Relaxed structures: CdHgCl4

In CdHgCl4, every Cl atom was replaced by Br or I. Each began in the structure of CdHgCl4, and the atoms and the lattice relaxed within its symmetry.

CdHgCl4 (C2/m), relaxed in PBE+D3(BJ) (VASP):
{"group": "C2/m", "cell": {"a": 11.847, "b": 3.895, "c": 6.761, "beta": 100.86}, "sites": [["Cd", "2a", 0, 0, 0], ["Cl", "4i", 0.1245, 0.5, 0.8802], ["Cl", "4i", 0.1258, 0, 0.3698], ["Hg", "2d", 0, 0.5, 0.5]]}

CdHgCl4 (C2/m), relaxed in LDA (SIESTA):
{"group": "C2/m", "cell": {"a": 11.307, "b": 3.807, "c": 6.584, "beta": 101.19}, "sites": [["Cd", "2a", 0, 0, 0], ["Cl", "4i", 0.1296, 0.5, 0.882], ["Cl", "4i", 0.1311, 0, 0.372], ["Hg", "2d", 0, 0.5, 0.5]]}

CdHgBr4 (C2/m), relaxed in LDA (SIESTA):
{"group": "C2/m", "cell": {"a": 12.272, "b": 3.938, "c": 6.817, "beta": 100.62}, "sites": [["Br", "4i", 0.1298, 0.5, 0.8808], ["Br", "4i", 0.1308, 0, 0.373], ["Cd", "2a", 0, 0, 0], ["Hg", "2d", 0, 0.5, 0.5]]}

CdHgI4 (C2/m), relaxed in LDA (SIESTA):
{"group": "C2/m", "cell": {"a": 13.447, "b": 4.188, "c": 7.259, "beta": 100.29}, "sites": [["Cd", "2a", 0, 0, 0], ["Hg", "2d", 0, 0.5, 0.5], ["I", "4i", 0.1289, 0.5, 0.879], ["I", "4i", 0.1292, 0, 0.374]]}

CdHgBr4 (C2/m), held on the lattice of CdHgCl4, relaxed in PBE+D3(BJ) (VASP):
{"group": "C2/m", "cell": {"a": 11.847, "b": 3.895, "c": 6.761, "beta": 100.86}, "sites": [["Br", "4i", 0.1365, 0.5, 0.8833], ["Br", "4i", 0.1382, 0, 0.3744], ["Cd", "2a", 0, 0, 0], ["Hg", "2d", 0, 0.5, 0.5]]}

CdHgBr4 (C2/m), held on the lattice of CdHgCl4, relaxed in LDA (SIESTA):
{"group": "C2/m", "cell": {"a": 11.31, "b": 3.807, "c": 6.583, "beta": 101.17}, "sites": [["Br", "4i", 0.1399, 0.5, 0.8851], ["Br", "4i", 0.1417, 0, 0.3762], ["Cd", "2a", 0, 0, 0], ["Hg", "2d", 0, 0.5, 0.5]]}
